Relaxed structures: TiNbC2

Films of TiNbC2 with (11-20) faces were cut to different thicknesses. Each has the bulk's composition, and bare surfaces. Indices refer to the conventional cell of the ordered crystal (R-3m). On the cubic axes of the simpler crystal in which Ti and Nb aren't told apart, (11-20) is of the type {110}. The in-plane lattice was held at the bulk's, and all atoms relaxed.

The (11-20) surface of TiNbC2 (R-3m), 4.6 Å film, relaxed in PBEsol (GPAW):
12
Lattice="5.3502 0.0002 0 -1.7916 5.0541 0 0 0 16.0965" pbc="T T F"
C 0.892 1.277 6.497
C 2.666 3.777 6.497
Nb -0.896 2.527 6.625
Ti 2.675 0 6.663
Nb 0 0 8.048
C 3.547 1.271 8.048
Ti 1.779 2.527 8.048
C 0.012 3.783 8.048
Ti 2.675 0 9.433
Nb -0.896 2.527 9.472
C 0.892 1.277 9.599
C 2.666 3.777 9.599

The (11-20) surface of TiNbC2 (R-3m), 6.2 Å film, relaxed in PBEsol (GPAW):
16
Lattice="5.3502 0.0002 0 -1.7916 5.0541 0 0 0 17.6447" pbc="T T F"
C 0.892 1.286 6.526
C 2.666 3.768 6.526
Ti 2.675 0 6.676
Nb -0.896 2.527 6.669
Nb 0 0 7.941
C 3.545 1.273 8.005
Ti 1.779 2.527 7.982
C 0.014 3.781 8.005
C 0.91 1.254 9.64
C 2.649 3.8 9.64
Ti 2.675 0 9.663
Nb -0.896 2.527 9.704
Nb 0 0 10.976
Ti 1.779 2.527 10.969
C 3.562 1.241 11.119
C -0.004 3.813 11.119

The (11-20) surface of TiNbC2 (R-3m), 7.7 Å film, relaxed in PBEsol (GPAW):
20
Lattice="5.3502 0.0002 0 -1.7916 5.0541 0 0 0 19.193" pbc="T T F"
C 0.887 1.281 6.517
C 2.672 3.773 6.517
Ti 2.675 0 6.678
Nb -0.896 2.527 6.659
Nb 0 0 7.991
C 3.54 1.265 8.01
Ti 1.779 2.527 8.02
C 0.018 3.79 8.01
Ti 2.675 0 9.596
C 0.918 1.27 9.596
Nb -0.896 2.527 9.596
C 2.641 3.784 9.596
Nb 0 0 11.201
C 3.54 1.265 11.182
Ti 1.779 2.527 11.173
C 0.018 3.79 11.182
Ti 2.675 0 12.515
Nb -0.896 2.527 12.534
C 0.887 1.281 12.675
C 2.672 3.773 12.675

The (11-20) surface of TiNbC2 (R-3m), 9.3 Å film, relaxed in PBEsol (GPAW):
24
Lattice="5.3502 0.0002 0 -1.7916 5.0541 0 0 0 20.7412" pbc="T T F"
C 0.883 1.283 6.514
C 2.676 3.771 6.514
Nb -0.896 2.527 6.64
Ti 2.675 0 6.666
Nb 0 0 7.988
C 3.54 1.262 8.008
Ti 1.779 2.527 8.023
C 0.018 3.792 8.008
Ti 2.675 0 9.621
C 0.916 1.274 9.598
Nb -0.896 2.527 9.62
C 2.642 3.78 9.598
Nb 0 0 11.121
C 3.538 1.253 11.144
Ti 1.779 2.527 11.121
C 0.021 3.801 11.144
Ti 2.675 0 12.718
C 0.914 1.265 12.733
C 2.645 3.789 12.733
Nb -0.896 2.527 12.753
Nb 0 0 14.101
Ti 1.779 2.527 14.075
C 3.572 1.244 14.228
C -0.013 3.81 14.228
